Tetragonal Sr2Ir2InSi from first principles

The starting structure is a calculated one from the Open Quantum Materials Database.

Our DFT code relaxed the cell in r2SCAN, with our DFT code's soft PAW datasets, plane waves to 500 eV, Gaussian smearing of 0.1 eV. A copy was also relaxed with the hybrid HSE06 (our DFT code).

Computing times, on virtual CPUs of a shared AMD EPYC server
Method | k-points | One run
r2SCAN (our DFT code) | 9×9×5 | 56 s on 1 CPU
r2SCAN+SOC (our DFT code) | 9×9×5 | 1.7 min on 1 CPU
HSE06 (our DFT code) | 7×7×4 | 50 s on 4 CPUs
HSEsol+SOC (our DFT code) | 7×7×4 | 2.1 min on 12 CPUs
One run is the wall time to compute the 6-atom cell from scratch, at fixed geometry with those k-points, plus any analysis of its bands, orbitals and charges, which differs between methods.

The plasma energy is the unscreened one, from the bands' slopes on the Fermi surface, which was sampled on a fine grid of its own, and not on the k-mesh. It is not the plasmon's energy, which is shifted by transitions between bands. Among metals that have been measured, Drude fits to optical data mostly come within 10% of such values for simple and noble metals. They are up to about 40% lower for transition metals and their compounds, and lower still for strongly correlated ones. The mean over directions is a root mean square. Spin-orbit coupling can matter with Ir: in tests on metals with 5d elements, it lowered the plasma energy by 5% typically and 17% at most. The resistivity is only the part that phonons cause in a perfect, ordered crystal, by the Boltzmann equation with harmonic phonons and no thermal expansion. In tests, half of 74 compounds measured 1.1 to 2 times r2SCAN's value, or 1.2 to 2.1 times PBEsol's, in part from their defects. A quarter measured more, carbides often several times as much, and a few about a third less than was computed. Spin-orbit coupling is left out, and can matter with Ir: in tests with Ta, W, Re, Ir and Pt, leaving it out put the resistivity 4 to 36% low. The mean over directions is the inverse of the mean conductivity, and is near a polycrystal's value. HSE06 tends to make a metal's bands too wide and its moments too large, so a GGA is often nearer to measurement.

Property | Method and value
Formation energy (eV/atom) | r2SCAN gives −0.611, HSE06 gives −0.605
Volume per atom (Å³) | r2SCAN gives 24.36, HSE06 gives 24.43
Resistivity from phonons at 300 K (mean over directions), in μΩ cm | r2SCAN gives 40.6
Drude plasma energy (mean over directions), in eV | r2SCAN gives 3.03

It has no band gap in r2SCAN. It has none in HSE06 or HSEsol+SOC either. Local-orbital rev-vdW-DF2 in the program CP2K disagrees on the formation energy, giving −0.452 eV/atom.

At 0 K, r2SCAN finds no imaginary vibration in a supercell of 108 atoms.

The crystal is tetragonal, P4mm (No. 99), with a = 4.348 Å, c = 7.732 Å. Its sites are Si 1b (1/2, 1/2, 0.833); Sr 1a (0, 0, 0.998), 1b (1/2, 1/2, 0.370); In 1a (0, 0, 0.490); Ir 2c (0, 1/2, 0.701).